Relaxed structures from a DFT study of C on N's site in Si2ON2 (Cmc21)

They can include metastable forms and reference structures, such as a clean host or a free molecule. Learned potentials proposed many of the starting structures, and made any amorphous part.

A periodic cell (CN31O16Si32, charge -1), relaxed in HSE06:
80
Lattice="8.8846 -5.5009 0 -8.8846 -5.5009 0 0 -5.5009 -9.712" pbc="T T T"
Si -2.865 -12.926 -9.703
Si -7.29 -10.179 -9.701
Si -1.569 -10.167 -9.71
Si 1.584 -10.179 -9.711
O 0.013 -15.342 -9.507
O -4.437 -12.615 -9.47
O 4.456 -12.577 -9.5
O 0.007 -9.861 -9.478
N 2.539 -14.43 -8.995
N -6.962 -11.716 -8.995
N -1.949 -11.675 -8.952
N 1.957 -11.686 -8.961
N 6.932 -11.666 -8.953
N -2.476 -8.916 -8.954
N 2.517 -8.946 -8.961
N -2.47 -14.429 -8.947
Si -1.561 -11.827 -7.282
Si 1.596 -11.828 -7.285
Si -6.041 -9.091 -7.287
Si -2.878 -9.074 -7.285
Si 2.89 -9.082 -7.284
Si 6.048 -9.094 -7.274
Si -1.557 -6.356 -7.282
Si 1.534 -6.34 -7.299
O -4.437 -9.383 -7.071
O -0.029 -6.837 -7.116
O 0.013 -12.135 -7.05
O 4.471 -9.414 -7.046
C -7.083 -10.283 -6.57
N -2.476 -13.078 -6.524
N 2.55 -13.028 -6.543
N -1.946 -10.319 -6.527
N 1.957 -10.317 -6.533
N 6.989 -10.332 -6.514
N -2.522 -7.565 -6.52
N 2.496 -7.591 -6.54
Si -1.569 -10.174 -4.858
Si 1.585 -10.167 -4.862
Si -6.02 -7.431 -4.862
Si 2.852 -7.399 -4.874
Si 6.003 -7.422 -4.858
Si 1.53 -4.664 -4.859
Si -2.883 -7.428 -4.85
Si -1.565 -4.676 -4.825
O 0.005 -9.862 -4.62
O -4.447 -7.119 -4.577
O 4.435 -7.088 -4.632
O -0.036 -4.363 -4.423
N -1.951 -11.683 -4.102
N 1.957 -11.673 -4.104
N -6.416 -8.915 -4.085
N -2.486 -8.934 -4.096
N 2.496 -8.921 -4.105
N 6.358 -8.935 -4.104
N -1.967 -6.189 -4.087
N 1.935 -6.183 -4.082
Si -2.872 -9.083 -2.426
Si 2.861 -9.07 -2.432
Si -7.298 -6.325 -2.431
Si -1.576 -6.329 -2.421
Si 1.568 -6.324 -2.427
Si 7.32 -6.328 -2.433
Si -2.877 -3.575 -2.428
Si 2.864 -3.577 -2.437
O 0.008 -12.145 -2.202
O -4.443 -9.403 -2.194
O 4.437 -9.384 -2.183
O -0.007 -6.643 -2.162
N -1.95 -10.326 -1.671
N 1.955 -10.32 -1.678
N -6.38 -7.573 -1.677
N -2.492 -7.579 -1.663
N 2.494 -7.563 -1.679
N 6.406 -7.573 -1.674
N -1.962 -4.822 -1.666
N 1.953 -4.82 -1.666
Si 2.883 -7.425 -0.012
Si 7.33 -4.669 -0.001
Si -2.859 -1.911 -0.003
Si 2.869 -1.93 -0.005

A periodic cell (CN31O16Si32, charge +1), relaxed in DD-RSH-CAM:
80
Lattice="8.8846 -5.5009 0 -8.8846 -5.5009 0 0 -5.5009 -9.712" pbc="T T T"
Si -2.863 -12.922 -9.709
Si 7.299 -10.176 -9.708
O -0.005 -15.433 -9.473
O -4.442 -12.659 -9.5
O 4.426 -12.694 -9.496
O -0.007 -9.909 -9.51
N 2.447 -14.412 -8.969
N -6.939 -11.712 -8.988
N 1.98 -11.662 -8.95
N -2.46 -14.414 -8.944
N -1.985 -11.663 -8.941
N 6.859 -11.66 -8.946
N -2.456 -8.914 -8.94
N 2.454 -8.915 -8.943
Si -5.942 -8.962 -7.356
Si 1.492 -6.45 -7.371
Si -1.579 -11.816 -7.282
Si 1.561 -11.795 -7.294
Si -2.837 -9.072 -7.281
Si 2.876 -9.08 -7.292
Si 6.015 -9.049 -7.287
Si -1.648 -6.309 -7.29
O -0.001 -12.084 -7.081
O -4.43 -9.358 -7.078
O 4.441 -9.314 -7.076
O -0.062 -6.575 -7.106
N -2.462 -13.07 -6.512
N 2.463 -13.057 -6.526
C -6.882 -10.354 -6.516
N -1.975 -10.326 -6.51
N 1.971 -10.313 -6.519
N 6.869 -10.323 -6.516
N -2.486 -7.577 -6.511
N 2.439 -7.571 -6.521
Si 1.566 -10.185 -4.853
Si 6.003 -7.421 -4.855
Si -1.619 -4.675 -4.858
Si -1.58 -10.185 -4.846
Si -6.023 -7.429 -4.846
Si -2.871 -7.435 -4.844
Si 2.846 -7.437 -4.844
O -4.451 -7.179 -4.655
O 4.418 -7.156 -4.678
Si 1.542 -4.67 -4.714
O -0.023 -4.385 -4.709
O -0.004 -9.926 -4.646
N -1.999 -11.671 -4.081
N 1.975 -11.679 -4.094
N -6.423 -8.918 -4.054
N -2.457 -8.921 -4.084
N 2.448 -8.923 -4.091
N 6.403 -8.916 -4.088
N -1.99 -6.167 -4.088
N 1.971 -6.178 -4.058
Si -2.852 -9.066 -2.421
Si 2.855 -9.077 -2.43
Si -7.317 -6.326 -2.431
Si -1.592 -6.309 -2.422
Si 1.563 -6.324 -2.395
Si 7.304 -6.319 -2.424
Si -2.882 -3.561 -2.425
Si 2.892 -3.567 -2.4
O -0.004 -12.099 -2.229
O -4.426 -9.343 -2.208
O 4.427 -9.33 -2.224
O -0.013 -6.562 -2.216
N -1.966 -10.321 -1.659
N 1.966 -10.33 -1.665
N -6.413 -7.576 -1.669
N -2.464 -7.571 -1.657
N 2.448 -7.583 -1.666
N 6.409 -7.571 -1.66
N -1.995 -4.817 -1.661
N 1.983 -4.824 -1.657
Si 2.854 -7.411 -0.022
Si -7.323 -4.692 -0.011
Si -1.583 -4.674 -0.002
Si 1.564 -4.669 0
Si -2.879 -1.929 -0.004
Si 2.88 -1.938 -0.021

A periodic cell (CN31O16Si32, net moment 1 μB), relaxed in DD-RSH-CAM:
80
Lattice="8.8846 -5.5009 0 -8.8846 -5.5009 0 0 -5.5009 -9.712" pbc="T T T"
Si -2.867 -12.925 -9.707
Si 7.303 -10.175 -9.708
O -0.003 -15.427 -9.495
O -4.445 -12.67 -9.504
O 4.433 -12.668 -9.519
O -0.002 -9.917 -9.515
N 2.461 -14.414 -8.976
N -6.935 -11.702 -8.985
N -2.454 -14.412 -8.94
N -1.988 -11.663 -8.943
N 1.975 -11.67 -8.95
N 6.868 -11.656 -8.944
N -2.452 -8.908 -8.944
N 2.468 -8.927 -8.948
Si -1.578 -11.814 -7.283
Si 1.576 -11.807 -7.288
Si -2.853 -9.063 -7.285
Si 2.871 -9.076 -7.287
Si 6.026 -9.063 -7.28
Si -5.986 -9.014 -7.325
Si 1.523 -6.399 -7.333
Si -1.611 -6.323 -7.288
O 0 -12.077 -7.085
O -4.428 -9.331 -7.098
O 4.449 -9.327 -7.081
O -0.05 -6.664 -7.133
N -2.459 -13.073 -6.514
N 2.482 -13.044 -6.527
C -6.953 -10.324 -6.531
N -1.979 -10.323 -6.514
N 1.975 -10.32 -6.52
N 6.912 -10.324 -6.512
N -2.489 -7.571 -6.51
N 2.45 -7.592 -6.52
Si -1.584 -10.179 -4.851
Si 1.571 -10.181 -4.858
Si -6.027 -7.429 -4.854
Si 2.844 -7.428 -4.856
Si 6.001 -7.423 -4.856
Si -2.878 -7.432 -4.847
Si -1.606 -4.676 -4.84
Si 1.536 -4.67 -4.776
O -0.006 -9.928 -4.651
O 4.423 -7.155 -4.675
O -4.451 -7.181 -4.632
O -0.04 -4.399 -4.582
N -1.998 -11.669 -4.085
N 1.976 -11.671 -4.092
N -6.437 -8.908 -4.064
N -2.461 -8.919 -4.082
N 2.45 -8.922 -4.091
N 6.386 -8.918 -4.088
N -1.999 -6.171 -4.081
N 1.968 -6.179 -4.066
Si -2.865 -9.067 -2.422
Si 2.851 -9.066 -2.43
Si -7.312 -6.322 -2.431
Si -1.589 -6.312 -2.421
Si 1.566 -6.317 -2.413
Si 7.303 -6.317 -2.427
Si -2.882 -3.563 -2.423
Si 2.869 -3.565 -2.418
O -0.005 -12.088 -2.235
O -4.441 -9.335 -2.219
O 4.427 -9.32 -2.217
O -0.013 -6.565 -2.208
N -1.976 -10.323 -1.659
N 1.968 -10.327 -1.67
N -6.417 -7.574 -1.666
N -2.466 -7.574 -1.656
N 2.448 -7.575 -1.665
N 6.416 -7.573 -1.661
N -1.998 -4.821 -1.657
N 1.981 -4.825 -1.656
Si 2.857 -7.421 -0.015
Si -7.312 -4.686 -0.007
Si -1.58 -4.671 0
Si 1.575 -4.676 0.001
Si -2.875 -1.922 -0.003
Si 2.866 -1.936 -0.01

A periodic cell (CN31O16Si32, charge -1), relaxed in DD-RSH-CAM:
80
Lattice="8.8846 -5.5009 0 -8.8846 -5.5009 0 0 -5.5009 -9.712" pbc="T T T"
Si -2.86 -12.936 -9.7
Si -7.286 -10.188 -9.7
Si -1.574 -10.177 -9.707
Si 1.588 -10.188 -9.708
Si 7.323 -10.18 -9.708
O 0.012 -15.418 -9.539
O -4.437 -12.687 -9.508
O 4.456 -12.649 -9.539
O 0.005 -9.932 -9.515
N 2.499 -14.419 -8.984
N -6.925 -11.707 -8.98
N -2.436 -14.421 -8.933
N -1.983 -11.669 -8.939
N 1.992 -11.676 -8.948
N 6.893 -11.66 -8.94
N -2.44 -8.909 -8.942
N 2.481 -8.938 -8.948
Si -1.567 -11.818 -7.279
Si 1.599 -11.815 -7.283
Si -6.038 -9.073 -7.289
Si -2.868 -9.065 -7.283
Si 2.885 -9.073 -7.282
Si 6.052 -9.082 -7.271
Si -1.568 -6.347 -7.281
Si 1.541 -6.338 -7.296
O 0.012 -12.063 -7.087
O -4.431 -9.304 -7.112
O 4.471 -9.343 -7.081
O -0.032 -6.762 -7.15
C -7.029 -10.296 -6.551
N -2.442 -13.083 -6.509
N 2.511 -13.031 -6.528
N -1.979 -10.327 -6.512
N 1.993 -10.323 -6.518
N 6.954 -10.337 -6.501
N -2.485 -7.575 -6.504
N 2.461 -7.604 -6.523
Si -1.574 -10.184 -4.853
Si 1.589 -10.178 -4.859
Si -6.026 -7.44 -4.858
Si 2.848 -7.411 -4.868
Si 6.008 -7.431 -4.854
Si -2.878 -7.439 -4.845
Si -1.576 -4.687 -4.821
Si 1.537 -4.674 -4.846
O 0.004 -9.933 -4.657
O 4.435 -7.161 -4.667
O -4.447 -7.192 -4.615
O -0.039 -4.435 -4.463
N -1.985 -11.676 -4.087
N 1.991 -11.666 -4.088
N -6.45 -8.905 -4.066
N -2.451 -8.928 -4.08
N 2.46 -8.917 -4.09
N 6.393 -8.926 -4.088
N -2.005 -6.183 -4.072
N 1.972 -6.179 -4.065
Si -2.866 -9.074 -2.421
Si 2.856 -9.06 -2.428
Si -7.294 -6.316 -2.427
Si -1.581 -6.32 -2.417
Si 1.572 -6.315 -2.422
Si 7.315 -6.318 -2.429
Si -2.872 -3.566 -2.423
Si 2.859 -3.567 -2.431
O 0.007 -12.073 -2.238
O -4.442 -9.331 -2.229
O 4.437 -9.312 -2.219
O -0.008 -6.575 -2.198
N -1.984 -10.333 -1.655
N 1.99 -10.328 -1.665
N -6.416 -7.58 -1.662
N 2.458 -7.571 -1.664
N 6.442 -7.58 -1.66
N -1.996 -4.828 -1.653
N 1.987 -4.827 -1.653
N -2.456 -7.586 -1.649
Si 2.878 -7.432 -0.009
Si -2.855 -1.922 0
Si 2.864 -1.938 -0.002
